Relaxed structures: CdZn5S3Se3

Biaxial strain was applied to CdZn5S3Se3 in the (001) plane. Positive strain is tensile. Indices refer to the conventional cell of the ordered crystal (Cm). The atoms and the rest of the lattice relaxed, so that the only stress is the imposed one.

CdZn5S3Se3 (Cm), -0.5% biaxial strain in the (001) plane, relaxed in PBEsol (VASP):
{"group": "Cm", "cell": {"a": 14.546, "b": 3.911, "c": 9.454, "beta": 105.56}, "sites": [["Cd", "2a", 0.2234, 0.5, 0.9435], ["S", "2a", 0.0635, 0.5, 0.756], ["S", "2a", 0.2374, 0, 0.113], ["S", "2a", 0.3537, 0.5, 0.8134], ["Se", "2a", 0.012, 0.5, 0.1453], ["Se", "2a", 0.1793, 0, 0.491], ["Se", "2a", 0.4024, 0.5, 0.4311], ["Zn", "2a", 0.0536, 0, 0.6172], ["Zn", "2a", 0.1131, 0, 0.2239], ["Zn", "2a", 0.2799, 0.5, 0.5626], ["Zn", "2a", 0.3875, 0, 0.2753], ["Zn", "2a", 0.4442, 0, 0.8778]]}

CdZn5S3Se3 (Cm), -1% biaxial strain in the (001) plane, relaxed in PBEsol (VASP):
{"group": "Cm", "cell": {"a": 14.473, "b": 3.891, "c": 9.498, "beta": 105.48}, "sites": [["Cd", "2a", 0.2236, 0.5, 0.9441], ["S", "2a", 0.0638, 0.5, 0.7565], ["S", "2a", 0.2377, 0, 0.1136], ["S", "2a", 0.3531, 0.5, 0.8123], ["Se", "2a", 0.0114, 0.5, 0.1442], ["Se", "2a", 0.1788, 0, 0.4898], ["Se", "2a", 0.4028, 0.5, 0.4316], ["Zn", "2a", 0.0539, 0, 0.6177], ["Zn", "2a", 0.1131, 0, 0.224], ["Zn", "2a", 0.28, 0.5, 0.5626], ["Zn", "2a", 0.3878, 0, 0.2758], ["Zn", "2a", 0.4442, 0, 0.8779]]}

CdZn5S3Se3 (Cm), -1.5% biaxial strain in the (001) plane, relaxed in PBEsol (VASP):
{"group": "Cm", "cell": {"a": 14.4, "b": 3.871, "c": 9.542, "beta": 105.4}, "sites": [["Cd", "2a", 0.2237, 0.5, 0.9446], ["S", "2a", 0.0641, 0.5, 0.7568], ["S", "2a", 0.2379, 0, 0.1142], ["S", "2a", 0.3526, 0.5, 0.8113], ["Se", "2a", 0.0108, 0.5, 0.1431], ["Se", "2a", 0.1783, 0, 0.4887], ["Se", "2a", 0.4031, 0.5, 0.432], ["Zn", "2a", 0.0541, 0, 0.618], ["Zn", "2a", 0.113, 0, 0.2243], ["Zn", "2a", 0.2801, 0.5, 0.5627], ["Zn", "2a", 0.3881, 0, 0.2763], ["Zn", "2a", 0.4442, 0, 0.878]]}

CdZn5S3Se3 (Cm), -1.5% biaxial strain in the (001) plane, other dimensions held, relaxed in PBEsol (VASP):
{"group": "Cm", "cell": {"a": 14.4, "b": 3.871, "c": 9.399, "beta": 105.41}, "sites": [["Cd", "2a", 0.2233, 0.5, 0.9435], ["S", "2a", 0.0636, 0.5, 0.7562], ["S", "2a", 0.2375, 0, 0.1136], ["S", "2a", 0.3534, 0.5, 0.8128], ["Se", "2a", 0.0117, 0.5, 0.1445], ["Se", "2a", 0.1791, 0, 0.4905], ["Se", "2a", 0.4027, 0.5, 0.4312], ["Zn", "2a", 0.0538, 0, 0.6176], ["Zn", "2a", 0.113, 0, 0.2243], ["Zn", "2a", 0.2801, 0.5, 0.5626], ["Zn", "2a", 0.3878, 0, 0.2753], ["Zn", "2a", 0.444, 0, 0.8779]]}
